Crystal record: AgCu2Al (F-43m)

AgCu2Al was modelled from AgCu2Sn (F-43m; itself made from Cu3Sn by substitution) by replacing Sn by Al.

PBE: plane-wave DFT (Quantum ESPRESSO), gave the structure
PET-MAD-S 1.6: machine-learned potential, relaxed for itself
LDA: plane-wave DFT (GPAW), relaxed for itself

Computing times, on virtual CPUs of a shared server
Method | k-points | One run
PBE (Quantum ESPRESSO) | 9×9×9 | 2.5 min on 1 CPU
LDA (GPAW) | 9×9×9 | not given
r2SCAN (VASP) | 9×9×9 | not given
PET-MAD-S 1.6 | n/a | under 1 s on 1 CPU
One run is the wall time to compute the 4-atom cell from scratch, at fixed geometry with those k-points, plus any analysis of its bands, orbitals and charges, which differs between methods.

A machine-learned potential finds that this structure, once disturbed, distorts and gains at least 41 meV per atom. The density of states is a broadened average over interpolated bands, and can be 20% or more from the value at the Fermi level itself. The Fermi velocity is from interpolated bands, which at times puts it 10 to 20% too low.

Property | PBE | PET-MAD-S 1.6 | LDA
Formation energy (eV/atom) | −0.057 | −0.054 | −0.087
Volume per atom (Å³) | 14.09 | 13.58 | 13.06
Bulk modulus (GPa) | n/a | 125 | n/a
Density of states at E_F (states/eV per atom) | 0.28 | n/a | 0.26
Mean Fermi velocity (10⁵ m/s) | 12.1 | n/a | 12.5

It has no band gap in PBE.

At 0 K, PET-MAD-S 1.6 finds it unstable, with imaginary vibration in a supercell of 32 atoms (down to 40i cm⁻¹).

The crystal is cubic (F-43m). Its primitive cell in POSCAR format:
AgCu2Al
1.0
0 3.0433 3.0433
3.0433 0 3.0433
3.0433 3.0433 0
Cu Ag Al
2 1 1
Direct
0.5 0.5 0.5
0.75 0.75 0.75
0.25 0.25 0.25
0 0 0